Relaxed structures: Cu2CdSiS2Te2

In Cu2CdSiS2Te2, a fraction x of the S atoms was replaced by Se. Every composition used one cell of 8 atoms with 2 of these sites, and the atoms and the lattice relaxed.

Cu2CdSiS2Te2 (C2), relaxed in HISS (our DFT code):
{"group": "C2", "cell": {"a": 12.347, "b": 5.8, "c": 5.781, "beta": 115.81}, "sites": [["Cd", "2a", 0, 0.4817, 0], ["Cu", "4c", 0.2499, 0.997, 0.3014], ["S", "4c", 0.1214, 0.2336, 0.3991], ["Si", "2b", 0, 0.0397, 0.5], ["Te", "4c", 0.1369, 0.787, 0.8587]]}

Cu2CdSiSeSTe2 (P1), relaxed in PBEsol (our DFT code):
8
Lattice="-2.7107 -2.8908 -5.565 -2.7191 2.9324 -5.5828 5.811 -0.0084 0.0259" pbc="T T T"
Cu 0.037 0.09 -8.406
Te 1.559 1.651 -7.084
Se -1.091 -1.508 -7.014
Si 0.24 -2.683 -5.51
Cd 3.076 -0.069 -5.5
S 1.465 -1.524 -4.123
Te -1.158 1.677 -3.991
Cu 0.307 -0.087 -2.84

Cu2CdSiSeSTe2 (P1), relaxed in r2SCAN (our DFT code):
8
Lattice="-2.7339 -2.9196 -5.6108 -2.7413 2.9602 -5.6285 5.8583 -0.0075 0.0267" pbc="T T T"
Cu 0.049 0.102 -8.475
Te 1.569 1.678 -7.122
Se -1.08 -1.53 -7.05
Si 0.238 -2.716 -5.554
Cd 3.098 -0.078 -5.547
S 1.455 -1.553 -4.175
Te -1.166 1.697 -4.046
Cu 0.304 -0.077 -2.861

Cu2CdSiSeSTe2 (P1), relaxed in HISS (our DFT code):
8
Lattice="-2.729 -2.9121 -5.6412 -2.7426 2.9584 -5.6589 5.8484 -0.0137 0.0298" pbc="T T T"
Cu 0.04 0.095 -8.514
Te 1.549 1.681 -7.134
Se -1.078 -1.536 -7.04
Si 0.235 -2.721 -5.585
Cd 3.092 -0.065 -5.58
S 1.45 -1.559 -4.245
Te -1.157 1.703 -4.088
Cu 0.307 -0.077 -2.872

Cu2CdSiSeSTe2 (P1), relaxed in LDA (CP2K):
8
Lattice="-2.693 -2.8723 -5.5533 -2.699 2.9146 -5.5726 5.7749 -0.0061 0.0237" pbc="T T T"
Cu 0.031 0.093 -8.389
Te 1.552 1.644 -7.068
Se -1.081 -1.497 -7.002
Si 0.24 -2.661 -5.497
Cd 3.063 -0.069 -5.498
S 1.454 -1.515 -4.113
Te -1.151 1.666 -3.989
Cu 0.314 -0.084 -2.832

Cu2CdSiSe2Te2 (C2), relaxed in HISS (our DFT code):
{"group": "C2", "cell": {"a": 12.764, "b": 5.937, "c": 5.918, "beta": 116.4}, "sites": [["Cd", "2a", 0, 0.4925, 0], ["Cu", "4c", 0.2498, 0.0005, 0.2764], ["Se", "4c", 0.1254, 0.2341, 0.3997], ["Si", "2b", 0, 0.0276, 0.5], ["Te", "4c", 0.1344, 0.7838, 0.8579]]}
